Computed properties of TaRu2Cu (P4/mmm)

TaRu2Cu was derived from TaRu2Ir (P4/mmm; itself made from TaRu3 by substitution) by replacing Ir by Cu.

Structure relaxed by PBEsol in a DFT program. Relaxed separately: r2SCAN.

Computing times, on virtual CPUs of a shared Intel Xeon (Granite Rapids) server
Method | k-points | One run
PBEsol | 10×10×10 | 49 s on 1 CPU
r2SCAN | 10×10×10 | 75 s on 1 CPU
One run is the wall time to compute the 4-atom cell from scratch, at fixed geometry with those k-points, plus any analysis of its bands, orbitals and charges, which differs between methods.

The plasma energy is the unscreened one, from the bands' slopes on the Fermi surface, which was sampled on a fine grid of its own, and not on the k-mesh. It is not the plasmon's energy, which is shifted by transitions between bands. Among metals that have been measured, Drude fits to optical data mostly come within 10% of such values for simple and noble metals. They are up to about 40% lower for transition metals and their compounds, and lower still for strongly correlated ones. The mean over directions is a root mean square. Spin-orbit coupling can matter with Ta: in tests on metals with 5d elements, it lowered the plasma energy by 5% typically and 17% at most. The resistivity is only the part that phonons cause in a perfect, ordered crystal, by the Boltzmann equation with harmonic phonons and no thermal expansion. In tests, half of 39 compounds measured 1.2 to 2 times PBEsol's, in part from their defects. A third measured more, carbides often several times as much, and a few somewhat less. Spin-orbit coupling is left out, and can matter with Ta: in tests with Ta, W, Re, Ir and Pt, leaving it out put the resistivity 4 to 36% low. The mean over directions is the inverse of the mean conductivity, and is near a polycrystal's value.

The crystal is tetragonal (P4/mmm). Its primitive cell in JSON:
{"lattice_angstrom": [[3.9089, 0.0, 0.0], [0.0, 3.9089, 0.0], [0.0, 0.0, 3.6137]], "species": ["Ru", "Ru", "Ta", "Cu"], "fractional": [[0.5, 0.0, 0.0], [0.0, 0.5, 0.0], [0.5, 0.5, 0.5], [0.0, 0.0, 0.5]]}

At 0 K, PBEsol finds no imaginary vibration in a supercell of 108 atoms.

Formation energy (eV/atom): PBEsol gives −0.130, r2SCAN gives −0.160
Volume per atom (Å³): PBEsol gives 13.80, r2SCAN gives 13.99
Resistivity from phonons at 300 K (mean over directions), in μΩ cm: PBEsol gives 17.3
Drude plasma energy (mean over directions), in eV: PBEsol gives 5.41, r2SCAN gives 5.45

It has no band gap in PBEsol, and the states at the Fermi level are mainly Ru d. The machine-learned potential MACE-MPA-0 has no result, as it relaxes the crystal to another structure.